Relaxed structures: Sc2O3

Shear strain was applied to Sc2O3 between [001] and [010]. The strain is the decrease of the right angle between them, in hundredths of a radian. Only the atoms relaxed in the strained cells.

Sc2O3 (C2/m), +1.2% shear strain between [001] and [010], relaxed in r2SCAN (VASP):
{"group": "P-1", "cell": {"a": 3.161, "b": 6.131, "c": 6.778, "alpha": 106.48, "beta": 90.69, "gamma": 104.73}, "sites": [["O", "2i", 0.1588, 0.3159, 0.0241], ["O", "2i", 0.2089, 0.4202, 0.6459], ["O", "2i", 0.4692, 0.9378, 0.7028], ["Sc", "2i", 0.1365, 0.277, 0.322], ["Sc", "2i", 0.3572, 0.7072, 0.1747]]}

Sc2O3 (C2/m), +1.2% shear strain between [001] and [010], relaxed in PBEsol (VASP):
{"group": "P-1", "cell": {"a": 3.143, "b": 6.106, "c": 6.73, "alpha": 106.57, "beta": 90.69, "gamma": 104.71}, "sites": [["O", "2i", 0.1588, 0.316, 0.0236], ["O", "2i", 0.2095, 0.4216, 0.6463], ["O", "2i", 0.4696, 0.9377, 0.702], ["Sc", "2i", 0.1358, 0.2768, 0.322], ["Sc", "2i", 0.3573, 0.7069, 0.1754]]}

Sc2O3 (C2/m), +2.4% shear strain between [001] and [010], relaxed in r2SCAN (VASP):
{"group": "P-1", "cell": {"a": 3.161, "b": 6.126, "c": 6.778, "alpha": 106.31, "beta": 91.38, "gamma": 104.54}, "sites": [["O", "2i", 0.1596, 0.316, 0.0241], ["O", "2i", 0.2078, 0.4202, 0.6458], ["O", "2i", 0.4696, 0.9378, 0.7029], ["Sc", "2i", 0.1343, 0.277, 0.322], ["Sc", "2i", 0.361, 0.7073, 0.1746]]}

Sc2O3 (C2/m), +2.4% shear strain between [001] and [010], relaxed in PBEsol (VASP):
{"group": "P-1", "cell": {"a": 3.143, "b": 6.1, "c": 6.731, "alpha": 106.4, "beta": 91.38, "gamma": 104.52}, "sites": [["O", "2i", 0.1596, 0.316, 0.0236], ["O", "2i", 0.2082, 0.4216, 0.6463], ["O", "2i", 0.4701, 0.9377, 0.702], ["Sc", "2i", 0.1335, 0.2768, 0.322], ["Sc", "2i", 0.3611, 0.707, 0.1753]]}

Sc2O3 (C2/m), +3.6% shear strain between [001] and [010], relaxed in r2SCAN (VASP):
{"group": "P-1", "cell": {"a": 3.162, "b": 6.121, "c": 6.779, "alpha": 106.14, "beta": 92.06, "gamma": 104.35}, "sites": [["O", "2i", 0.1604, 0.316, 0.0242], ["O", "2i", 0.2066, 0.4202, 0.6457], ["O", "2i", 0.4699, 0.9378, 0.7029], ["Sc", "2i", 0.1322, 0.2771, 0.322], ["Sc", "2i", 0.3648, 0.7074, 0.1744]]}

Sc2O3 (C2/m), +3.6% shear strain between [001] and [010], relaxed in PBEsol (VASP):
{"group": "P-1", "cell": {"a": 3.143, "b": 6.095, "c": 6.731, "alpha": 106.23, "beta": 92.06, "gamma": 104.33}, "sites": [["O", "2i", 0.1606, 0.3161, 0.0237], ["O", "2i", 0.2069, 0.4215, 0.6462], ["O", "2i", 0.4708, 0.9377, 0.7021], ["Sc", "2i", 0.131, 0.2769, 0.322], ["Sc", "2i", 0.365, 0.7071, 0.1751]]}
